Crystal record: Cu2MnGeSe4 (Pmn21)

The starting structure is a calculated one from the Open Quantum Materials Database.

r2SCAN: meta-GGA DFT (VASP), gave the structure
HSE06: hybrid DFT (VASP), at the r2SCAN geometry

Computing times, on virtual CPUs of a shared AMD EPYC server
Method | k-points | One run
r2SCAN (VASP) | 4×5×5 | not given
r2SCAN (GPAW) | 4×5×5 | 12 min on 8 CPUs
HSE06 (VASP) | 2×3×3 | not given
PBEsol+DMFT (w2dynamics) | 6×6×4 | not given
One run is the wall time to compute the 16-atom cell from scratch, at fixed geometry with those k-points, plus any analysis of its bands, orbitals and charges, which differs between methods. DMFT's k-points and times are for primitive cells, which can have fewer atoms, and one run covers its bands and all the iterations of its loop.

The formation energy's elemental references include antiferromagnetic fcc Mn. Bulk Cu2MnGeSe4 was computed with parallel spins. At its relaxed geometry under PBEsol, one antiparallel start ends within 15 meV per magnetic atom, so the true order is left open.

The crystal is orthorhombic (Pmn21). Its primitive cell in extended XYZ format, in Å:
16
Lattice="7.9865 0 0 0 6.8319 0 0 0 6.5536" pbc="T T T"
Mn 0 4.498 3.318
Mn 3.993 2.334 0.041
Cu 1.992 5.652 0.002
Cu 2.002 1.18 3.279
Cu 5.995 5.652 0.002
Cu 5.985 1.18 3.279
Ge 0 2.249 0.046
Ge 3.993 4.583 3.323
Se 0 4.529 0.779
Se 3.993 2.303 4.055
Se 0 2.13 4.196
Se 3.993 4.701 0.919
Se 1.924 1.08 0.879
Se 2.069 5.752 4.156
Se 6.063 1.08 0.879
Se 5.917 5.752 4.156

At 0 K, the machine-learned potential MACE-MPA-0 finds no imaginary vibration in a supercell of 64 atoms.

Property | r2SCAN | HSE06
Band gap (eV) | 0.33 | 1.10
Formation energy (eV/atom) | −0.461 | n/a
Spin moment per atom (μB) | 0.62 | 0.62
Volume per atom (Å³) | 22.35 | n/a

In r2SCAN the valence edge is mainly Cu d and Se p; the conduction edge is mainly Se p, Se s and Ge s. PBEsol in the program VASP disagrees on the formation energy, giving −0.242 eV/atom. The machine-learned potential MACE-MPA-0 disagrees on the formation energy, giving −0.313 eV/atom. Dynamical mean-field theory (PBEsol+DMFT in w2dynamics; U = 6 eV and J = 0.76 eV on Mn d; a static U of 3 eV on Se p) describes the paramagnet at 600 K. Such results depend on U and J, and a gap is typically 0.6 eV off. The paramagnet is an insulator, whose states are 5% Mn d just below the gap and 2% just above. It has a gap of about 0.7 eV and unscreened d moments of up to 4.8 μB.

The measured lattice constant c is 6.572 Å (quoted by Quintero et al., 2017), while r2SCAN gives 6.554 Å. The measured lattice constant b is 6.857 Å (quoted by Quintero et al., 2017), while r2SCAN gives 6.832 Å. The measured lattice constant a is 7.996 Å (quoted by Quintero et al., 2017), while r2SCAN gives 7.986 Å. The measured volume per atom is 22.52 Å³ (quoted by Quintero et al., 2017), while r2SCAN gives 22.35 Å³.